Relaxed structures: SnS

Biaxial strain was applied to SnS in the (100) plane. Positive strain is tensile. The atoms and the rest of the lattice relaxed, so that the only stress is the imposed one.

SnS (Pnma), -3% biaxial strain in the (100) plane, relaxed in PBEsol (VASP):
{"group": "Pnma", "cell": {"a": 11.352, "b": 3.867, "c": 4.1}, "sites": [["S", "4c", 0.1496, 0.75, 0.5257], ["Sn", "4c", 0.1197, 0.25, 0.0807]]}

SnS (Pnma), -1.5% biaxial strain in the (100) plane, relaxed in PBEsol (VASP):
{"group": "Pnma", "cell": {"a": 11.219, "b": 3.927, "c": 4.164}, "sites": [["S", "4c", 0.1477, 0.75, 0.5268], ["Sn", "4c", 0.1195, 0.25, 0.0973]]}

SnS (Pnma), +1.5% biaxial strain in the (100) plane, relaxed in PBEsol (VASP):
{"group": "Pnma", "cell": {"a": 11.008, "b": 4.046, "c": 4.29}, "sites": [["S", "4c", 0.146, 0.75, 0.5212], ["Sn", "4c", 0.118, 0.25, 0.1179]]}

SnS (Pnma), +3% biaxial strain in the (100) plane, relaxed in PBEsol (VASP):
{"group": "Pnma", "cell": {"a": 10.891, "b": 4.106, "c": 4.354}, "sites": [["S", "4c", 0.1455, 0.75, 0.5163], ["Sn", "4c", 0.1168, 0.25, 0.1256]]}

SnS (Pnma), +3% biaxial strain in the (100) plane, other dimensions held, relaxed in PBEsol (VASP):
{"group": "Pnma", "cell": {"a": 11.115, "b": 4.106, "c": 4.354}, "sites": [["S", "4c", 0.1473, 0.75, 0.517], ["Sn", "4c", 0.1195, 0.25, 0.1234]]}
